Relaxed structures: BaSe

The crystal structure of BaSe at 0.5 GPa was changed from rocksalt to wurtzite or P63/mmc. The composition was held, and the atoms and the lattice relaxed at 0.5 GPa within each structure's symmetry.

BaSe (P63/mmc), at 0.5 GPa, started as wurtzite, relaxed in r2SCAN (GPAW):
{"group": "P6_3/mmc", "cell": {"a": 5.561, "c": 6.582}, "sites": [["Ba", "2d", "1/3", "2/3", 0.75], ["Se", "2c", "1/3", "2/3", 0.25]]}

BaSe (P63/mmc), at 0.5 GPa, started as P63/mmc, relaxed in r2SCAN (GPAW):
{"group": "P6_3/mmc", "cell": {"a": 4.548, "c": 8.053}, "sites": [["Ba", "2c", "1/3", "2/3", 0.25], ["Se", "2a", 0, 0, 0]]}
